Relaxed structures: RuGaO4

In RuGaO4, every Ru atom was replaced by Fe or Os. Each began in the structure of RuGaO4, and the atoms and the lattice relaxed within its symmetry.

RuGaO4 (P21/c), spin-polarized, relaxed in r2SCAN (VASP):
{"group": "P2_1/c", "cell": {"a": 5.48, "b": 4.534, "c": 5.483, "beta": 113.4}, "sites": [["Ga", "2a", 0, 0, 0], ["O", "4e", 0.1595, 0.1938, 0.3524], ["O", "4e", 0.3485, 0.7044, 0.6607], ["Ru", "2d", 0.5, 0, 0.5]]}

RuGaO4 (P21/c), spin-polarized, relaxed in PBEsol (VASP) (doubtful):
{"group": "P2_1/c", "cell": {"a": 5.436, "b": 4.496, "c": 5.427, "beta": 112.3}, "sites": [["Ga", "2a", 0, 0, 0], ["O", "4e", 0.1586, 0.1913, 0.3523], ["O", "4e", 0.3533, 0.7062, 0.6593], ["Ru", "2d", 0.5, 0, 0.5]]}

FeGaO4 (P21/c), spin-polarized, not the ground state, relaxed in PBEsol (VASP):
{"group": "P2_1/c", "cell": {"a": 5.313, "b": 4.428, "c": 5.28, "beta": 113.55}, "sites": [["Fe", "2d", 0.5, 0, 0.5], ["Ga", "2a", 0, 0, 0], ["O", "4e", 0.1684, 0.1822, 0.3647], ["O", "4e", 0.3577, 0.7145, 0.6751]]}

OsGaO4 (P21/c), relaxed in PBEsol (VASP):
{"group": "P2_1/c", "cell": {"a": 5.464, "b": 4.515, "c": 5.465, "beta": 111.76}, "sites": [["Ga", "2a", 0, 0, 0], ["O", "4e", 0.1564, 0.1874, 0.3513], ["O", "4e", 0.353, 0.7015, 0.6564], ["Os", "2d", 0.5, 0, 0.5]]}

FeGaO4 (P21/c), held on the lattice of RuGaO4, spin-polarized, relaxed in r2SCAN (VASP):
{"group": "P2_1/c", "cell": {"a": 5.483, "b": 4.529, "c": 5.486, "beta": 113.44}, "sites": [["Fe", "2d", 0.5, 0, 0.5], ["Ga", "2a", 0, 0, 0], ["O", "4e", 0.1703, 0.1771, 0.3616], ["O", "4e", 0.357, 0.7091, 0.6748]]}

FeGaO4 (P21/c), held on the lattice of RuGaO4, spin-polarized, relaxed in PBEsol (VASP):
{"group": "P2_1/c", "cell": {"a": 5.436, "b": 4.496, "c": 5.427, "beta": 112.3}, "sites": [["Fe", "2d", 0.5, 0, 0.5], ["Ga", "2a", 0, 0, 0], ["O", "4e", 0.1707, 0.1775, 0.3648], ["O", "4e", 0.359, 0.7103, 0.677]]}
